Relaxed structures: SrSiN2

One point defect at a time was put into SrSiN2: N vacancy (3-fold site); Si vacancy; Sr vacancy. The perfect cell has 32 atoms. Its lattice was held, and the atoms relaxed.

SrSiN2 (P21/c), relaxed in PBEsol (VASP):
{"group": "P2_1/c", "cell": {"a": 5.94, "b": 7.258, "c": 5.511, "beta": 112.95}, "sites": [["N", "4e", 0.2087, 0.5907, 0.5809], ["N", "4e", 0.2214, 0.2229, 0.3865], ["Si", "4e", 0.1082, 0.1417, 0.0681], ["Sr", "4e", 0.3401, 0.5723, 0.1778]]}

A neutral N vacancy (3-fold site) in SrSiN2 (P21/c), 32-atom cell, spin-polarized, relaxed in PBEsol (VASP):
31
Lattice="3.7746 0 5.0866 0 7.2578 0 -8.1057 0 5.0477" pbc="T T T"
N 0.478 1.628 2.006
N -2.149 2.899 2.206
Si -1.56 4.558 2.29
Si -0.634 2.471 3.075
N -2.685 5.599 3.072
N -0.066 4.171 3.217
Sr 0.646 6.668 3.367
Sr -5.428 6.767 3.408
Sr 2.253 3.068 4.164
Sr -3.845 3.19 4.185
N -6.657 2.005 4.404
N -3.282 0.693 4.531
Si -2.644 6.302 4.653
N 2.673 0.584 4.764
Si 3.312 6.184 4.787
Si -1.712 1.221 5.232
N -1.057 6.768 5.293
Si -7.634 1.01 5.429
N -6.998 6.606 5.479
N -3.688 5.397 5.674
N 2.45 5.069 5.753
Sr -0.531 4.21 5.945
Sr -6.579 4.084 6.003
Sr -4.829 0.492 6.639
Sr 0.976 0.539 6.75
N -1.646 1.667 6.938
N -4.308 3.001 7.087
Si -3.756 4.695 7.232
Si -2.751 2.629 7.875
N -2.204 4.315 7.999
N -4.839 5.627 8.198

A neutral Si vacancy in SrSiN2 (P21/c), 32-atom cell, spin-polarized, relaxed in PBEsol (VASP):
31
Lattice="3.7746 0 5.0866 0 7.2578 0 -8.1057 0 5.0477" pbc="T T T"
N -2.026 2.913 2.123
Si -1.561 4.63 2.199
N 0.807 1.78 2.333
Si -0.509 2.645 3.019
N -2.742 5.582 2.995
N -0.08 4.357 3.101
Sr 0.519 6.765 3.366
Sr -3.858 3.139 4.108
Sr 2.551 2.815 4.395
N -3.289 0.655 4.516
N -6.474 2.307 4.46
N -0.653 2.023 4.606
Si -2.75 6.216 4.603
N 2.41 0.426 4.776
Si 3.354 6.257 4.8
Si -1.772 0.976 5.371
N -1.191 6.572 5.355
N -3.841 5.273 5.532
N 2.321 5.122 5.631
N -7.027 6.499 5.591
Sr -0.369 4.265 5.835
Sr -6.483 4.077 6.21
Sr -5.126 0.666 6.499
Sr 0.872 0.583 6.779
N -1.817 1.47 7.013
N -4.306 3.033 7.141
Si -3.706 4.704 7.145
N -2.087 4.269 7.756
Si -2.744 2.619 7.854
N -4.524 5.785 8.193
Sr -1.813 6.67 8.538

A neutral Sr vacancy in SrSiN2 (P21/c), 32-atom cell, relaxed in PBEsol (VASP):
31
Lattice="3.7746 0 5.0866 0 7.2578 0 -8.1057 0 5.0477" pbc="T T T"
N 0.548 1.749 1.883
N -2.121 2.96 2.097
Si -1.502 4.655 2.288
Si -0.588 2.527 2.898
N -0.021 4.186 3.11
N -2.681 5.565 3.14
Sr -5.327 6.687 3.38
Sr -3.866 3.032 4.151
Sr 2.175 3.168 4.2
N -6.512 2.099 4.448
N -0.631 1.909 4.501
N 2.774 0.712 4.623
N -3.281 0.622 4.663
Si -2.721 6.199 4.744
Si 3.293 6.285 4.707
Si -7.57 1.088 5.344
N -6.972 6.688 5.334
Si -1.722 0.975 5.427
N -3.859 5.237 5.599
N -1.235 6.557 5.64
N 2.418 5.278 5.781
Sr -0.419 4.203 5.904
Sr -6.544 4.306 6.081
Sr 1.074 0.454 6.485
Sr -5.139 0.51 6.906
N -1.673 1.659 7.006
N -4.325 2.963 7.168
Si -3.749 4.644 7.203
Si -2.76 2.621 7.901
N -2.156 4.283 7.888
N -4.759 5.568 8.206
